Relaxed structures: Ga2AlN3

One point defect at a time was put into Ga2AlN3: Ga-on-Al antisite; Ga vacancy (site 1 of 2); H interstitial. The perfect cell has 48 atoms. Its lattice was held, and the atoms relaxed.

Ga2AlN3 (C2221), relaxed in r2SCAN+D3(BJ):
{"group": "C222_1", "cell": {"a": 4.439, "b": 13.324, "c": 4.444}, "sites": [["Al", "4b", 0, 0.0823, 0.75], ["Ga", "4b", 0, 0.2496, 0.25], ["Ga", "4b", 0, 0.4174, 0.75], ["N", "4a", 0.2385, 0, 0.5], ["N", "8c", 0.2445, 0.1645, 0.9929]]}

A neutral Ga-on-Al antisite in Ga2AlN3 (C2221), 48-atom cell, relaxed in r2SCAN:
48
Lattice="2.226 -6.6818 4.4571 2.226 6.6818 4.4571 -8.9039 0 0" pbc="T T T"
N -5.511 0 0.001
N -1.094 -0.028 0.03
Al -4.453 -1.101 1.116
Al 0.001 -1.106 1.12
Ga -6.668 1.103 1.122
Ga -2.236 1.105 1.122
N -5.54 -2.2 2.198
N -1.093 -2.199 2.199
N -3.398 0 2.235
N 1.065 -0.002 2.226
N -5.536 2.202 2.267
N -1.089 2.197 2.258
Ga -4.443 -3.332 3.339
Ga -0.009 -3.332 3.346
Ga -6.678 -1.107 3.343
Ga -2.226 -1.102 3.343
Al -4.454 1.1 3.349
Al 0.002 1.1 3.336
Ga -2.226 3.342 3.343
Ga -6.678 3.35 3.343
N -1.139 -4.484 4.427
N -3.363 2.197 4.428
N 1.084 2.202 4.418
N -5.56 -4.455 4.455
N -3.359 -2.199 4.486
N 1.089 -2.2 4.488
N -5.517 -0.002 4.459
N -1.054 0 4.45
N -5.588 4.49 4.484
N -1.144 4.479 4.49
Ga -2.226 -3.345 5.573
Ga 2.224 -3.339 5.578
Al -4.453 -1.106 5.565
Al 0.001 -1.101 5.569
Ga -2.216 1.105 5.563
Ga 2.216 1.103 5.563
Ga -4.45 3.343 5.564
Ga 0 3.337 5.57
N -5.542 -2.192 6.658
N -1.082 -2.203 6.652
N -3.358 -0.028 6.656
N 1.06 0 6.685
N -1.087 2.197 6.716
N 3.334 2.227 6.688
Ga -2.216 -1.109 7.799
Ga 2.216 -1.109 7.801
Ga -4.452 1.099 7.8
Al 0 1.1 7.8

A neutral Ga-on-Al antisite in Ga2AlN3 (C2221), 48-atom cell, relaxed in PBEsol:
48
Lattice="2.2268 -6.6868 4.4602 2.2268 6.6868 4.4602 -8.9073 0 0" pbc="T T T"
N -5.516 0 0.001
N -1.096 -0.026 0.028
Al -4.454 -1.103 1.117
Al 0.001 -1.108 1.121
Ga -6.671 1.105 1.123
Ga -2.237 1.106 1.123
N -5.544 -2.204 2.201
N -1.095 -2.202 2.202
N -3.396 0 2.237
N 1.068 -0.001 2.228
N -5.54 2.205 2.266
N -1.091 2.2 2.257
Ga -4.445 -3.335 3.342
Ga -0.008 -3.335 3.348
Ga -6.68 -1.108 3.345
Ga -2.227 -1.103 3.345
Al 0.002 1.102 3.339
Ga -2.227 3.344 3.345
Ga -6.68 3.352 3.345
Al -4.456 1.102 3.352
N -1.138 -4.486 4.432
N -3.362 2.2 4.433
N 1.086 2.205 4.424
N -5.562 -4.459 4.458
N -3.359 -2.202 4.488
N 1.09 -2.204 4.489
N -5.522 -0.001 4.462
N -1.058 0 4.454
N -5.589 4.491 4.485
N -1.143 4.481 4.491
Ga -2.226 -3.347 5.577
Ga 2.225 -3.341 5.582
Al -4.455 -1.108 5.57
Al 0.001 -1.103 5.573
Ga -2.217 1.106 5.567
Ga 2.217 1.105 5.568
Ga -4.452 3.345 5.569
Ga 0 3.34 5.574
N -5.545 -2.195 6.665
N -1.084 -2.206 6.659
N -3.358 -0.026 6.662
N 1.063 0 6.689
N -1.089 2.201 6.718
N 3.335 2.228 6.692
Ga -2.217 -1.11 7.804
Ga 2.217 -1.11 7.807
Ga -4.454 1.101 7.805
Al 0 1.102 7.805

A neutral Ga-on-Al antisite in Ga2AlN3 (C2221), 48-atom cell, relaxed in r2SCAN+D3(BJ):
48
Lattice="2.2193 -6.6619 4.4439 2.2193 6.6619 4.4439 -8.8772 0 0" pbc="T T T"
N -5.495 0 0.001
N -1.091 -0.028 0.03
Al -4.439 -1.098 1.113
Al 0.001 -1.103 1.117
Ga -6.648 1.1 1.119
Ga -2.23 1.102 1.119
N -5.524 -2.194 2.191
N -1.09 -2.192 2.193
N -3.387 0 2.229
N 1.062 -0.002 2.22
N -5.519 2.195 2.261
N -1.086 2.191 2.251
Ga -4.43 -3.322 3.329
Ga -0.009 -3.322 3.337
Ga -6.658 -1.104 3.333
Ga -2.219 -1.098 3.333
Al -4.441 1.097 3.34
Al 0.002 1.097 3.326
Ga -6.658 3.34 3.333
Ga -2.219 3.332 3.333
N -1.136 -4.471 4.414
N -5.543 -4.442 4.442
N -5.501 -0.002 4.446
N -1.051 0 4.437
N -3.353 2.191 4.415
N 1.081 2.195 4.405
N -3.349 -2.192 4.473
N 1.085 -2.194 4.475
N -5.571 4.477 4.471
N -1.141 4.466 4.477
Al -4.44 -1.103 5.549
Ga -2.209 1.102 5.547
Ga 2.209 1.1 5.547
Ga -4.437 3.333 5.548
Ga -2.219 -3.335 5.557
Ga 2.218 -3.329 5.562
Al 0.001 -1.098 5.553
Ga 0 3.327 5.553
N -5.525 -2.185 6.639
N -1.079 -2.196 6.633
N -3.348 -0.028 6.636
N 1.056 0 6.665
N -1.083 2.191 6.696
N 3.323 2.22 6.668
Ga -2.209 -1.105 7.776
Ga 2.209 -1.105 7.778
Ga -4.439 1.096 7.777
Al 0 1.097 7.777

A neutral Ga vacancy (site 1 of 2) in Ga2AlN3 (C2221), 48-atom cell, spin-polarized, relaxed in r2SCAN:
{"group": "C2", "cell": {"a": 9.964, "b": 13.364, "c": 8.904, "beta": 116.54}, "sites": [["Al", "2a", 0, 0.2067, 0], ["Al", "2b", 0, 0.208, 0.5], ["Al", "4c", 0.0027, 0.7069, 0.7502], ["Al", "4c", 0.2497, 0.543, 0.3735], ["Al", "4c", 0.25, 0.0428, 0.1277], ["Ga", "2a", 0, 0.5426, 0], ["Ga", "2b", 0, 0.5423, 0.5], ["Ga", "2b", 0, 0.8755, 0.5], ["Ga", "4c", 0.0008, 0.3754, 0.751], ["Ga", "4c", 0.0028, 0.042, 0.2518], ["Ga", "4c", 0.2494, 0.2073, 0.8774], ["Ga", "4c", 0.2496, 0.8731, 0.8746], ["Ga", "4c", 0.2497, 0.2079, 0.3763], ["Ga", "4c", 0.2499, 0.3762, 0.6249], ["N", "4c", 0.1208, 0.2902, 0.4377], ["N", "4c", 0.1211, 0.2892, 0.9391], ["N", "4c", 0.1219, 0.7893, 0.6875], ["N", "4c", 0.1241, 0.1252, 0.6813], ["N", "4c", 0.1248, 0.6247, 0.4318], ["N", "4c", 0.1252, 0.6248, 0.9312], ["N", "4c", 0.1254, 0.1253, 0.1828], ["N", "4c", 0.1278, 0.4604, 0.1916], ["N", "4c", 0.1281, 0.4607, 0.6915], ["N", "4c", 0.1294, 0.9607, 0.4436], ["N", "4c", 0.1336, 0.7817, 0.2055], ["N", "4c", 0.1391, 0.9679, 0.9353]]}

A neutral Ga vacancy (site 1 of 2) in Ga2AlN3 (C2221), 48-atom cell, spin-polarized, relaxed in PBEsol:
{"group": "C2", "cell": {"a": 9.97, "b": 13.374, "c": 8.907, "beta": 116.53}, "sites": [["Al", "2a", 0, 0.9581, 0], ["Al", "2b", 0, 0.9568, 0.5], ["Al", "4c", 0.0024, 0.4573, 0.2502], ["Al", "4c", 0.2497, 0.2929, 0.8736], ["Al", "4c", 0.2498, 0.7927, 0.6273], ["Ga", "2a", 0, 0.2921, 0], ["Ga", "2a", 0, 0.6255, 0], ["Ga", "2b", 0, 0.2927, 0.5], ["Ga", "4c", 0.001, 0.1254, 0.2511], ["Ga", "4c", 0.0024, 0.7917, 0.7512], ["Ga", "4c", 0.2494, 0.6234, 0.3748], ["Ga", "4c", 0.2497, 0.9579, 0.8761], ["Ga", "4c", 0.2497, 0.6259, 0.8745], ["Ga", "4c", 0.2498, 0.9576, 0.3772], ["N", "4c", 0.1209, 0.0403, 0.9375], ["N", "4c", 0.1214, 0.0393, 0.4391], ["N", "4c", 0.1223, 0.5395, 0.1874], ["N", "4c", 0.124, 0.8752, 0.1814], ["N", "4c", 0.1249, 0.3747, 0.9323], ["N", "4c", 0.1252, 0.3749, 0.4316], ["N", "4c", 0.1254, 0.8753, 0.6832], ["N", "4c", 0.1273, 0.2104, 0.6913], ["N", "4c", 0.1279, 0.2106, 0.1911], ["N", "4c", 0.1291, 0.7105, 0.9433], ["N", "4c", 0.1337, 0.5318, 0.7054], ["N", "4c", 0.139, 0.7177, 0.435]]}

A neutral Ga vacancy (site 1 of 2) in Ga2AlN3 (C2221), 48-atom cell, spin-polarized, relaxed in r2SCAN+D3(BJ):
{"group": "C2", "cell": {"a": 9.935, "b": 13.324, "c": 8.877, "beta": 116.54}, "sites": [["Al", "2a", 0, 0.2067, 0], ["Al", "2b", 0, 0.208, 0.5], ["Al", "4c", 0.0029, 0.707, 0.7506], ["Al", "4c", 0.2497, 0.543, 0.3734], ["Al", "4c", 0.2498, 0.0427, 0.1277], ["Ga", "2a", 0, 0.5425, 0], ["Ga", "2b", 0, 0.5424, 0.5], ["Ga", "2b", 0, 0.8755, 0.5], ["Ga", "4c", 0.0006, 0.3754, 0.7508], ["Ga", "4c", 0.0028, 0.042, 0.2516], ["Ga", "4c", 0.2495, 0.873, 0.8748], ["Ga", "4c", 0.2495, 0.2074, 0.8776], ["Ga", "4c", 0.2498, 0.208, 0.3764], ["Ga", "4c", 0.2498, 0.8763, 0.3746], ["N", "4c", 0.1209, 0.2892, 0.9389], ["N", "4c", 0.121, 0.2902, 0.4381], ["N", "4c", 0.1219, 0.7893, 0.6875], ["N", "4c", 0.1241, 0.1252, 0.6815], ["N", "4c", 0.1248, 0.6248, 0.4315], ["N", "4c", 0.1254, 0.6246, 0.9313], ["N", "4c", 0.1254, 0.1254, 0.1829], ["N", "4c", 0.128, 0.4603, 0.1915], ["N", "4c", 0.128, 0.4607, 0.6914], ["N", "4c", 0.1294, 0.9607, 0.4436], ["N", "4c", 0.1327, 0.7821, 0.2042], ["N", "4c", 0.1383, 0.9673, 0.9357]]}

A neutral H interstitial in Ga2AlN3 (C2221), 48-atom cell, relaxed in r2SCAN:
49
Lattice="2.226 -6.6818 4.4571 2.226 6.6818 4.4571 -8.9039 0 0" pbc="T T T"
N -5.523 0.02 0.02
N -1.076 0.013 0.016
Al -4.474 -1.085 1.133
Al -0.013 -1.08 1.127
Ga -6.692 1.123 1.125
Ga -2.256 1.116 1.118
N -5.553 -2.184 2.213
N -1.093 -2.194 2.199
N -3.412 0.011 2.242
N 1.038 0.016 2.249
N -5.56 2.224 2.285
N -1.124 2.217 2.265
Al -0.117 1.064 3.312
Ga -6.629 3.491 3.298
Ga -4.472 -3.325 3.359
Ga -0.012 -3.32 3.368
Ga -6.695 -1.103 3.359
Ga -2.257 -1.103 3.354
Al -4.46 1.12 3.356
Ga -2.256 3.359 3.354
H 1.799 1.555 3.729
N 1.165 2.108 4.338
N -5.601 -4.47 4.444
N -1.156 -4.468 4.435
N -3.383 2.213 4.44
N -3.383 -2.189 4.502
N 1.071 -2.182 4.508
N -5.534 0.025 4.474
N -1.096 -0.002 4.477
N -5.585 4.521 4.516
N -1.149 4.482 4.505
Ga -2.235 -3.33 5.58
Ga 2.206 -3.335 5.583
Al -4.461 -1.077 5.571
Al -0.019 -1.093 5.587
Ga -2.254 1.117 5.585
Ga -4.46 3.349 5.59
Ga -0.051 3.386 5.631
Ga 2.262 1.065 5.704
N -5.567 -2.161 6.65
N -1.105 -2.182 6.668
N -3.409 0.013 6.701
N 1.033 0 6.72
N -1.093 2.201 6.719
N 3.366 2.221 6.755
Ga -2.223 -1.073 7.81
Ga 2.21 -1.097 7.829
Al -4.454 1.112 7.828
Al -0.016 1.116 7.822

A neutral H interstitial in Ga2AlN3 (C2221), 48-atom cell, relaxed in PBEsol:
49
Lattice="2.2268 -6.6868 4.4602 2.2268 6.6868 4.4602 -8.9073 0 0" pbc="T T T"
N -5.527 0.019 0.022
N -1.079 0.015 0.018
Al -4.474 -1.089 1.133
Al -0.013 -1.079 1.13
Ga -6.695 1.124 1.126
Ga -2.259 1.116 1.12
N -5.558 -2.188 2.215
N -1.094 -2.199 2.201
N -3.414 0.011 2.244
N 1.041 0.02 2.253
N -5.569 2.227 2.289
N -1.127 2.221 2.263
Al -0.12 1.065 3.315
Ga -6.634 3.5 3.302
Ga -4.472 -3.328 3.358
Ga -0.012 -3.322 3.372
Ga -6.699 -1.104 3.362
Ga -2.259 -1.105 3.353
Al -4.464 1.121 3.36
Ga -2.257 3.361 3.356
H 1.82 1.553 3.724
N 1.167 2.11 4.341
N -5.601 -4.472 4.447
N -1.157 -4.469 4.44
N -3.384 2.216 4.445
N -3.385 -2.193 4.503
N 1.073 -2.184 4.512
N -5.542 0.026 4.477
N -1.101 -0.006 4.48
N -5.586 4.526 4.521
N -1.146 4.481 4.506
Ga -2.239 -3.333 5.585
Ga 2.208 -3.338 5.587
Al -4.462 -1.076 5.574
Al -0.02 -1.093 5.592
Ga -2.255 1.117 5.587
Ga -4.463 3.352 5.594
Ga -0.043 3.381 5.627
Ga 2.262 1.066 5.712
N -5.573 -2.161 6.654
N -1.108 -2.186 6.674
N -3.407 0.014 6.706
N 1.035 -0.001 6.727
N -1.092 2.202 6.72
N 3.366 2.225 6.761
Ga -2.224 -1.073 7.815
Ga 2.211 -1.097 7.836
Al -4.456 1.112 7.833
Al -0.016 1.117 7.829

A neutral H interstitial in Ga2AlN3 (C2221), 48-atom cell, relaxed in r2SCAN+D3(BJ):
49
Lattice="2.2193 -6.6619 4.4439 2.2193 6.6619 4.4439 -8.8772 0 0" pbc="T T T"
N -5.506 0.019 0.021
N -1.073 0.013 0.016
Al -4.459 -1.083 1.129
Al -0.013 -1.076 1.124
Ga -6.672 1.119 1.122
Ga -2.249 1.113 1.115
N -5.537 -2.178 2.206
N -1.089 -2.188 2.191
N -3.402 0.011 2.235
N 1.035 0.017 2.243
N -5.544 2.217 2.278
N -1.121 2.212 2.258
Ga -4.458 -3.316 3.348
Ga -6.675 -1.1 3.349
Ga -2.25 -1.1 3.343
Al -4.447 1.116 3.346
Al -0.118 1.061 3.303
Ga -2.249 3.349 3.344
Ga -6.61 3.481 3.29
Ga -0.012 -3.309 3.359
H 1.793 1.548 3.716
N 1.162 2.104 4.326
N -5.584 -4.457 4.431
N -1.153 -4.454 4.422
N -3.373 2.206 4.427
N -3.373 -2.183 4.488
N 1.068 -2.175 4.496
N -5.518 0.025 4.461
N -1.093 -0.003 4.464
N -5.569 4.508 4.504
N -1.144 4.467 4.491
Ga -2.229 -3.32 5.564
Ga 2.2 -3.325 5.566
Al -4.448 -1.073 5.554
Al -0.019 -1.089 5.571
Ga -2.248 1.113 5.568
Ga -4.447 3.339 5.574
Ga -0.046 3.371 5.61
Ga 2.255 1.062 5.687
N -5.551 -2.154 6.63
N -1.102 -2.175 6.649
N -3.399 0.013 6.682
N 1.029 0.001 6.7
N -1.089 2.193 6.698
N 3.356 2.215 6.736
Ga -2.217 -1.069 7.787
Ga 2.203 -1.093 7.806
Al -4.441 1.108 7.805
Al -0.016 1.113 7.8
